Hexagonal Pb6SSe4Te from first principles

Pb6SSe4Te was built from Cd6SSe4Te (P3m1; itself made from CdSe by substitution) by replacing Cd by Pb.

How was it computed?
Structure relaxed by PBE in our DFT code. Also run on that structure: the hybrid HSE03 (our DFT code). Relaxed separately: the machine-learned potential MACE-MPA-0.

Computing times, on virtual CPUs of a shared Intel Xeon (Granite Rapids) server
Method | k-points | One run
PBE (our DFT code) | 6×6×1 | 1.9 min on 1 CPU
r2SCAN (GPAW) | 6×6×1 | not given
HSE03 (our DFT code) | 3×3×1 | 6.3 min on 1 CPU
MACE-MPA-0 | n/a | under 1 s on 1 CPU
One run is the wall time to compute the 12-atom cell from scratch, at fixed geometry with those k-points, plus any analysis of its bands, orbitals and charges, which differs between methods.

The cell's proportions changed by 39% as it relaxed. A machine-learned potential finds that this structure, once disturbed, distorts and gains at least 76 meV per atom. Spin-orbit coupling is left out of the properties listed below, though the crystal holds Pb and Te. The formation energy's elemental references include the S8 molecule.

Where are the atoms?
{"space_group": "P-6m2 (No. 187)", "abc_angstrom": [5.279, 5.279, 18.565], "angles": [90, 90, 120], "sites": [["S", "1e", 0.6667, 0.3333, 0], ["Se", "2h", 0.3333, 0.6667, 0.1627], ["Se", "2i", 0.6667, 0.3333, 0.3296], ["Pb", "1c", 0.3333, 0.6667, 0], ["Pb", "2i", 0.6667, 0.3333, 0.1611], ["Pb", "2h", 0.3333, 0.6667, 0.3264], ["Pb", "1f", 0.6667, 0.3333, 0.5], ["Te", "1d", 0.3333, 0.6667, 0.5]]}

What does the calculation predict?
Property | Method and value
Band gap (eV) | PBE gives 0.89, HSE03 gives 1.20
Formation energy (eV/atom) | PBE gives −0.457, MACE-MPA-0 gives −0.431
Volume per atom (Å³) | PBE gives 37.33, MACE-MPA-0 gives 37.70
Harmonic-mean electron mass (m_e) | PBE gives 0.252

In PBE the gap is direct; the valence edge is mainly Te p and Pb s; the conduction edge is mainly Pb p.

What is known of its stability?
The polar vibrations of monochalcogenides of Ge, Sn or Pb are sensitive to the pseudopotential, the basis and, with a narrow gap or none, the k-mesh. Under one functional, two programs can differ on them by tens of cm⁻¹, and even on whether the cell is stable, so a difference between methods needn't come from the functional. At 0 K, PBE finds almost no stiffness against one strain.